Relaxed structures: HfPt2Se6

In HfPt2Se6, every Pt atom was replaced by Ti, V or Sn. Each began in the structure of HfPt2Se6, and the atoms and the lattice relaxed within its symmetry.

HfPt2Se6 (C2/m), relaxed in optPBE-vdW (VASP):
{"group": "C2/m", "cell": {"a": 14.168, "b": 3.782, "c": 8.439, "beta": 105.65}, "sites": [["Hf", "2c", 0, 0, 0.5], ["Pt", "4i", 0.1669, 0.5, 0.8281], ["Se", "4i", 0.024, 0.5, 0.2872], ["Se", "4i", 0.1529, 0, 0.0229], ["Se", "4i", 0.1955, 0, 0.6387]]}

HfTi2Se6 (C2/m), relaxed in rev-vdW-DF2 (VASP):
{"group": "C2/m", "cell": {"a": 13.643, "b": 3.595, "c": 8.683, "beta": 107.1}, "sites": [["Hf", "2c", 0, 0, 0.5], ["Se", "4i", 0.0273, 0.5, 0.2925], ["Se", "4i", 0.138, 0, 0.027], ["Se", "4i", 0.201, 0, 0.6428], ["Ti", "4i", 0.1706, 0.5, 0.8362]]}

HfTi2Se6 (C2/m), relaxed in optPBE-vdW (VASP):
{"group": "C2/m", "cell": {"a": 14.083, "b": 3.649, "c": 8.903, "beta": 108.23}, "sites": [["Hf", "2c", 0, 0, 0.5], ["Se", "4i", 0.0241, 0.5, 0.296], ["Se", "4i", 0.1412, 0, 0.0239], ["Se", "4i", 0.1978, 0, 0.6458], ["Ti", "4i", 0.1708, 0.5, 0.8361]]}

HfV2Se6 (C2/m), spin-polarized, relaxed in rev-vdW-DF2 (VASP):
{"group": "C2/m", "cell": {"a": 13.687, "b": 3.487, "c": 8.574, "beta": 109.01}, "sites": [["Hf", "2c", 0, 0, 0.5], ["Se", "4i", 0.025, 0.5, 0.2869], ["Se", "4i", 0.1366, 0, 0.027], ["Se", "4i", 0.2028, 0, 0.6492], ["V", "4i", 0.1766, 0.5, 0.8458]]}

HfV2Se6 (C2/m), spin-polarized, relaxed in optPBE-vdW (VASP):
{"group": "C2/m", "cell": {"a": 14.127, "b": 3.551, "c": 8.794, "beta": 109.83}, "sites": [["Hf", "2c", 0, 0, 0.5], ["Se", "4i", 0.0221, 0.5, 0.2911], ["Se", "4i", 0.1395, 0, 0.024], ["Se", "4i", 0.1994, 0, 0.6517], ["V", "4i", 0.1772, 0.5, 0.8452]]}

HfSn2Se6 (C2/m), relaxed in r2SCAN+rVV10 (VASP):
{"group": "C2/m", "cell": {"a": 14.275, "b": 3.797, "c": 9.019, "beta": 105.04}, "sites": [["Hf", "2c", 0, 0, 0.5], ["Se", "4i", 0.0285, 0.5, 0.3075], ["Se", "4i", 0.1383, 0, 0.0279], ["Se", "4i", 0.1932, 0, 0.6333], ["Sn", "4i", 0.1672, 0.5, 0.8319]]}

HfSn2Se6 (C2/m), relaxed in rev-vdW-DF2 (VASP):
{"group": "C2/m", "cell": {"a": 14.131, "b": 3.815, "c": 8.943, "beta": 103.53}, "sites": [["Hf", "2c", 0, 0, 0.5], ["Se", "4i", 0.0314, 0.5, 0.3061], ["Se", "4i", 0.1351, 0, 0.0307], ["Se", "4i", 0.1947, 0, 0.6272], ["Sn", "4i", 0.1676, 0.5, 0.8313]]}

HfSn2Se6 (C2/m), relaxed in optPBE-vdW (VASP):
{"group": "C2/m", "cell": {"a": 14.563, "b": 3.856, "c": 9.157, "beta": 104.95}, "sites": [["Hf", "2c", 0, 0, 0.5], ["Se", "4i", 0.0288, 0.5, 0.3093], ["Se", "4i", 0.1381, 0, 0.0283], ["Se", "4i", 0.1918, 0, 0.631], ["Sn", "4i", 0.1672, 0.5, 0.8315]]}

HfV2Se6 (C2/m), held on the lattice of HfPt2Se6, spin-polarized, relaxed in r2SCAN+rVV10 (VASP):
{"group": "C2/m", "cell": {"a": 13.867, "b": 3.731, "c": 8.303, "beta": 105.26}, "sites": [["Hf", "2c", 0, 0, 0.5], ["Se", "4i", 0.0183, 0.5, 0.2825], ["Se", "4i", 0.1445, 0, 0.0327], ["Se", "4i", 0.1954, 0, 0.6413], ["V", "4i", 0.1764, 0.5, 0.8421]]}

HfV2Se6 (C2/m), held on the lattice of HfPt2Se6, spin-polarized, relaxed in rev-vdW-DF2 (VASP):
{"group": "C2/m", "cell": {"a": 13.662, "b": 3.753, "c": 8.208, "beta": 104.38}, "sites": [["Hf", "2c", 0, 0, 0.5], ["Se", "4i", 0.0202, 0.5, 0.2801], ["Se", "4i", 0.1415, 0, 0.0334], ["Se", "4i", 0.1984, 0, 0.6414], ["V", "4i", 0.1767, 0.5, 0.8438]]}

HfV2Se6 (C2/m), held on the lattice of HfPt2Se6, spin-polarized, relaxed in optPBE-vdW (VASP):
{"group": "C2/m", "cell": {"a": 14.163, "b": 3.783, "c": 8.437, "beta": 105.63}, "sites": [["Hf", "2c", 0, 0, 0.5], ["Se", "4i", 0.0169, 0.5, 0.2832], ["Se", "4i", 0.145, 0, 0.0318], ["Se", "4i", 0.1947, 0, 0.6435], ["V", "4i", 0.1774, 0.5, 0.8436]]}
